Relaxed structures: SnSiO4

Hydrostatic pressure was applied to SnSiO4. The atoms and the lattice relaxed at each pressure.

SnSiO4 (Cmmm), relaxed in SCAN (VASP):
{"group": "Cmmm", "cell": {"a": 6.239, "b": 6.417, "c": 2.948}, "sites": [["O", "4h", 0.2194, 0, 0.5], ["O", "4i", 0, 0.3227, 0], ["Si", "2c", 0, 0.5, 0.5], ["Sn", "2a", 0, 0, 0]]}

SnSiO4 (Cmmm), at 5 GPa, relaxed in r2SCAN (VASP):
{"group": "Cmmm", "cell": {"a": 6.217, "b": 6.378, "c": 2.936}, "sites": [["O", "4h", 0.2202, 0, 0.5], ["O", "4i", 0, 0.3222, 0], ["Si", "2c", 0, 0.5, 0.5], ["Sn", "2a", 0, 0, 0]]}

SnSiO4 (Cmmm), at 5 GPa, relaxed in SCAN (VASP):
{"group": "Cmmm", "cell": {"a": 6.201, "b": 6.368, "c": 2.934}, "sites": [["O", "4h", 0.2198, 0, 0.5], ["O", "4i", 0, 0.3223, 0], ["Si", "2c", 0, 0.5, 0.5], ["Sn", "2a", 0, 0, 0]]}

SnSiO4 (Cmmm), at 5 GPa, relaxed in HSE06 (VASP):
{"group": "Cmmm", "cell": {"a": 6.205, "b": 6.368, "c": 2.924}, "sites": [["O", "4h", 0.2197, 0, 0.5], ["O", "4i", 0, 0.3223, 0], ["Si", "2c", 0, 0.5, 0.5], ["Sn", "2a", 0, 0, 0]]}

SnSiO4 (Cmmm), at 10 GPa, relaxed in r2SCAN (VASP):
{"group": "Cmmm", "cell": {"a": 6.183, "b": 6.334, "c": 2.922}, "sites": [["O", "4h", 0.2205, 0, 0.5], ["O", "4i", 0, 0.3219, 0], ["Si", "2c", 0, 0.5, 0.5], ["Sn", "2a", 0, 0, 0]]}

SnSiO4 (Cmmm), at 10 GPa, relaxed in PBEsol (VASP):
{"group": "Cmmm", "cell": {"a": 6.197, "b": 6.337, "c": 2.927}, "sites": [["O", "4h", 0.2202, 0, 0.5], ["O", "4i", 0, 0.3222, 0], ["Si", "2c", 0, 0.5, 0.5], ["Sn", "2a", 0, 0, 0]]}

SnSiO4 (Cmmm), at 10 GPa, relaxed in SCAN (VASP):
{"group": "Cmmm", "cell": {"a": 6.167, "b": 6.325, "c": 2.92}, "sites": [["O", "4h", 0.2202, 0, 0.5], ["O", "4i", 0, 0.322, 0], ["Si", "2c", 0, 0.5, 0.5], ["Sn", "2a", 0, 0, 0]]}

SnSiO4 (Cmmm), at 10 GPa, relaxed in HSE06 (VASP):
{"group": "Cmmm", "cell": {"a": 6.171, "b": 6.324, "c": 2.911}, "sites": [["O", "4h", 0.2201, 0, 0.5], ["O", "4i", 0, 0.322, 0], ["Si", "2c", 0, 0.5, 0.5], ["Sn", "2a", 0, 0, 0]]}

SnSiO4 (Cmmm), at 15 GPa, relaxed in r2SCAN (VASP):
{"group": "Cmmm", "cell": {"a": 6.152, "b": 6.294, "c": 2.909}, "sites": [["O", "4h", 0.2208, 0, 0.5], ["O", "4i", 0, 0.3216, 0], ["Si", "2c", 0, 0.5, 0.5], ["Sn", "2a", 0, 0, 0]]}

SnSiO4 (Cmmm), at 15 GPa, relaxed in PBEsol (VASP):
{"group": "Cmmm", "cell": {"a": 6.164, "b": 6.294, "c": 2.914}, "sites": [["O", "4h", 0.2205, 0, 0.5], ["O", "4i", 0, 0.3219, 0], ["Si", "2c", 0, 0.5, 0.5], ["Sn", "2a", 0, 0, 0]]}

SnSiO4 (Cmmm), at 15 GPa, relaxed in SCAN (VASP):
{"group": "Cmmm", "cell": {"a": 6.137, "b": 6.287, "c": 2.907}, "sites": [["O", "4h", 0.2205, 0, 0.5], ["O", "4i", 0, 0.3217, 0], ["Si", "2c", 0, 0.5, 0.5], ["Sn", "2a", 0, 0, 0]]}

SnSiO4 (Cmmm), at 15 GPa, relaxed in HSE06 (VASP):
{"group": "Cmmm", "cell": {"a": 6.14, "b": 6.283, "c": 2.898}, "sites": [["O", "4h", 0.2204, 0, 0.5], ["O", "4i", 0, 0.3217, 0], ["Si", "2c", 0, 0.5, 0.5], ["Sn", "2a", 0, 0, 0]]}
